Computed properties of CaAg2S2 (I4/mmm)

CaAg2S2 was built from BaAg2S2 (I4/mmm) by replacing Ba by Ca.

We optimised the atoms and lattice with plane-wave PBEsol in VASP, keeping the symmetry. We then ran the hybrid HSE06 (Quantum ESPRESSO) on the result. For comparison we relaxed it with the machine-learned potential SevenNet-0.

Computing times, on virtual CPUs of a shared AMD EPYC server
Method | k-points | One run
PBEsol (VASP) | 6×6×6 | not given
r2SCAN (GPAW) | 6×6×6 | not given
MS1 (VASP) | 6×6×6 | not given
HSE06 (Quantum ESPRESSO) | 4×4×4 | 14 min on 16 CPUs
PBE0 (Quantum ESPRESSO) | 4×4×4 | 10 min on 16 CPUs
SevenNet-0 | n/a | under 1 s on 1 CPU
One run is the wall time to compute the 5-atom cell from scratch, at fixed geometry with those k-points, plus any analysis of its bands, orbitals and charges, which differs between methods.

A machine-learned potential finds that this structure, once disturbed, distorts and gains at least 151 meV per atom. The formation energy's elemental references include the S8 molecule.

Property | Method and value
Band gap (eV) | PBEsol gives 0.46, HSE06 gives 1.37
Formation energy (eV/atom) | PBEsol gives −0.743, SevenNet-0 gives −0.710
Volume per atom (Å³) | PBEsol gives 19.49, SevenNet-0 gives 20.82
Harmonic-mean electron mass (m_e) | PBEsol gives 0.142
Harmonic-mean hole mass (m_e) | PBEsol gives 0.47
Highest TO phonon at Γ (cm⁻¹) | PBEsol gives 276, SevenNet-0 gives 260

In PBEsol the gap is indirect; the valence edge is mainly S p and Ag d; the conduction edge is mainly S s and Ag s. PBE0 typically makes a semiconductor's gap 0.5 eV too wide. The hybrid PBE0 in the program Quantum ESPRESSO disagrees on the band gap, giving 2.01 eV.

At 0 K, PBEsol finds it unstable against strain.

data_CaAg2S2
_symmetry_space_group_name_H-M 'I4/mmm'
_symmetry_Int_Tables_number 139
_cell_length_a 3.821
_cell_length_b 3.821
_cell_length_c 13.347
_cell_angle_alpha 90
_cell_angle_beta 90
_cell_angle_gamma 90
loop_
_atom_site_label
_atom_site_fract_x
_atom_site_fract_y
_atom_site_fract_z
S1 0 0 0.389
Ag1 0 0.5 0.25
Ca1 0 0 0